Ta11V2Co13 (R-3m)

The starting structure is that of TaCo (R-3m), with the Ta on one of its sites replaced by V.

VASP relaxed the atoms and the lattice in PBE, with PBE PAW potentials (V_pv, Co, Ta_pv), a 520 eV cutoff, Gaussian smearing of 0.1 eV and 6×6×6 k-points along the computed cell's own vectors. The spins are collinear and spin–orbit coupling is left out, so no moment has an orbital part. An atom's moment is the part within a sphere round it, so the atoms' moments needn't add up to the cell's. In a test, such moments on V to Ni lay typically 0.2 to 0.4 μB from measured ordered moments.

Computing times, on virtual CPUs of a shared server
Method | k-points | Work | Runs | Total CPU time
PBE (VASP) | 6×6×6 | 1 cell of 26 atoms, relaxed | 3 | 5.7 h
A total includes any relaxation, mostly from another method's geometry, and further runs for band edges, spin states, other properties or references, whose cells and meshes can differ.

The PBE formation energy is against the pure elements, each relaxed by the same method, and has no fitted corrections. In a test on known compounds, such values lay typically 0.05 eV per atom from measured enthalpies, and over 0.18 in one case of ten. It doesn't show whether the crystal is stable against other compounds.

The crystal is trigonal, R-3m (No. 166, hexagonal axes), with a = 4.883 Å, c = 51.664 Å. These and the sites are of the conventional cell, and the computed one has 26 atoms.

Element | Site | Position | Spin moment in PBE (μB)
V | 6c | 0, 0, 0.2248 | −0.04
Co | 18h | 0.1658, 0.3316, 0.1295 | 0.23
Co | 18h | 0.1707, 0.3415, 0.0399 | 0.02
Co | 3b | 0, 0, 1/2 | 1.19
Ta | 6c | 0, 0, 0.3255 | 0.00
Ta | 6c | 0, 0, 0.1749 | −0.02
Ta | 6c | 0, 0, 0.2722 | 0.00
Ta | 6c | 0, 0, 0.0846 | 0.02
Ta | 6c | 0, 0, 0.4190 | −0.02
Ta | 3a | 0, 0, 0 | 0.00

Net spin moment of the 26-atom cell: PBE gives 2.54 μB
Formation energy: PBE gives −0.236 eV/atom
Volume: PBE gives 13.68 Å³ per atom

In PBE the state given has parallel spins, and no gap or one of under 0.1 eV. Its spins started with sizes of 2.5 μB on V and 2.5 μB on Co. The crystal was relaxed from a start with parallel spins. No other order was tried, so the true one is left open. The relaxation kept the symmetry of the atoms and their starting spins. Any distortions of under 0.02 Å were then averaged out.